Relaxed structures: InGa3P2Sb2

In InGa3P2Sb2, every Ga atom was replaced by B or Al. Each began in the structure of InGa3P2Sb2, and the atoms and the lattice relaxed within its symmetry.

InGa3P2Sb2 (C2), relaxed in SG4 (VASP):
{"group": "C2", "cell": {"a": 12.965, "b": 5.87, "c": 5.881, "beta": 116.37}, "sites": [["Ga", "2b", 0, 0.2883, 0.5], ["Ga", "4c", 0.2499, 0.2473, 0.2876], ["In", "2a", 0, 0.7124, 0], ["P", "4c", 0.1303, 0.4889, 0.3928], ["Sb", "4c", 0.1295, 0.0135, 0.8674]]}

InGa3P2Sb2 (C2), relaxed in revPBE0 (our DFT code):
{"group": "C2", "cell": {"a": 13.124, "b": 5.931, "c": 5.94, "beta": 116.36}, "sites": [["Ga", "2b", 0, 0.2856, 0.5], ["Ga", "4c", 0.2499, 0.248, 0.2856], ["In", "2a", 0, 0.7144, 0], ["P", "4c", 0.1299, 0.4895, 0.3919], ["Sb", "4c", 0.1291, 0.0126, 0.868]]}

InGa3P2Sb2 (C2), relaxed in LDA (CP2K):
{"group": "C2", "cell": {"a": 12.912, "b": 5.834, "c": 5.844, "beta": 116.35}, "sites": [["Ga", "2b", 0, 0.2864, 0.5], ["Ga", "4c", 0.2499, 0.2477, 0.2857], ["In", "2a", 0, 0.7141, 0], ["P", "4c", 0.1302, 0.489, 0.3926], ["Sb", "4c", 0.1292, 0.013, 0.8675]]}

InB3P2Sb2 (C2), relaxed in PBEsol (our DFT code):
{"group": "C2", "cell": {"a": 11.271, "b": 5.215, "c": 5.253, "beta": 115.66}, "sites": [["B", "2b", 0, 0.2993, 0.5], ["B", "4c", 0.2498, 0.7445, 0.7013], ["In", "2a", 0, 0.6996, 0], ["P", "4c", 0.1404, 0.4685, 0.4276], ["Sb", "4c", 0.1353, 0.0376, 0.8514]]}

InB3P2Sb2 (C2), relaxed in SG4 (VASP):
{"group": "C2", "cell": {"a": 11.224, "b": 5.204, "c": 5.24, "beta": 115.66}, "sites": [["B", "2b", 0, 0.3012, 0.5], ["B", "4c", 0.2498, 0.7444, 0.7], ["In", "2a", 0, 0.6975, 0], ["P", "4c", 0.1409, 0.468, 0.4293], ["Sb", "4c", 0.1355, 0.0382, 0.8512]]}

InB3P2Sb2 (C2), relaxed in revPBE0 (our DFT code):
{"group": "C2", "cell": {"a": 11.361, "b": 5.246, "c": 5.277, "beta": 115.61}, "sites": [["B", "2b", 0, 0.2963, 0.5], ["B", "4c", 0.2499, 0.7451, 0.7038], ["In", "2a", 0, 0.7009, 0], ["P", "4c", 0.1397, 0.4695, 0.4258], ["Sb", "4c", 0.1348, 0.0368, 0.8519]]}

InAl3P2Sb2 (C2), relaxed in SG4 (VASP):
{"group": "C2", "cell": {"a": 13.023, "b": 5.89, "c": 5.904, "beta": 116.33}, "sites": [["Al", "2b", 0, 0.2885, 0.5], ["Al", "4c", 0.2497, 0.2473, 0.2891], ["In", "2a", 0, 0.7133, 0], ["P", "4c", 0.1302, 0.4891, 0.393], ["Sb", "4c", 0.13, 0.0127, 0.8687]]}

InAl3P2Sb2 (C2), relaxed in revPBE0 (our DFT code):
{"group": "C2", "cell": {"a": 13.139, "b": 5.935, "c": 5.947, "beta": 116.3}, "sites": [["Al", "2b", 0, 0.2863, 0.5], ["Al", "4c", 0.2498, 0.2476, 0.2869], ["In", "2a", 0, 0.7154, 0], ["P", "4c", 0.1302, 0.489, 0.3929], ["Sb", "4c", 0.1298, 0.0126, 0.8686]]}

InAl3P2Sb2 (C2), relaxed in LDA (CP2K):
{"group": "C2", "cell": {"a": 12.966, "b": 5.853, "c": 5.864, "beta": 116.34}, "sites": [["Al", "2b", 0, 0.2862, 0.5], ["Al", "4c", 0.2498, 0.248, 0.2865], ["In", "2a", 0, 0.7149, 0], ["P", "4c", 0.1303, 0.4888, 0.3934], ["Sb", "4c", 0.1298, 0.0127, 0.8688]]}

InAl3P2Sb2 (C2), held on the lattice of InGa3P2Sb2, relaxed in r2SCAN (our DFT code):
{"group": "C2", "cell": {"a": 13.055, "b": 5.903, "c": 5.912, "beta": 116.34}, "sites": [["Al", "2b", 0, 0.2868, 0.5], ["Al", "4c", 0.2498, 0.2476, 0.2873], ["In", "2a", 0, 0.715, 0], ["P", "4c", 0.1304, 0.4887, 0.3935], ["Sb", "4c", 0.1299, 0.0128, 0.8685]]}

InAl3P2Sb2 (C2), held on the lattice of InGa3P2Sb2, relaxed in PBEsol (our DFT code):
{"group": "C2", "cell": {"a": 12.998, "b": 5.881, "c": 5.89, "beta": 116.37}, "sites": [["Al", "2b", 0, 0.2874, 0.5], ["Al", "4c", 0.2498, 0.2473, 0.2879], ["In", "2a", 0, 0.7147, 0], ["P", "4c", 0.1301, 0.4891, 0.3925], ["Sb", "4c", 0.13, 0.0125, 0.8687]]}

InAl3P2Sb2 (C2), held on the lattice of InGa3P2Sb2, relaxed in SG4 (VASP):
{"group": "C2", "cell": {"a": 12.965, "b": 5.87, "c": 5.881, "beta": 116.37}, "sites": [["Al", "2b", 0, 0.2887, 0.5], ["Al", "4c", 0.2497, 0.2473, 0.2892], ["In", "2a", 0, 0.7132, 0], ["P", "4c", 0.1302, 0.489, 0.393], ["Sb", "4c", 0.13, 0.0127, 0.8687]]}

InAl3P2Sb2 (C2), held on the lattice of InGa3P2Sb2, relaxed in revPBE0 (our DFT code):
{"group": "C2", "cell": {"a": 13.124, "b": 5.931, "c": 5.94, "beta": 116.36}, "sites": [["Al", "2b", 0, 0.2864, 0.5], ["Al", "4c", 0.2498, 0.2476, 0.287], ["In", "2a", 0, 0.7154, 0], ["P", "4c", 0.1302, 0.4889, 0.393], ["Sb", "4c", 0.1298, 0.0126, 0.8686]]}
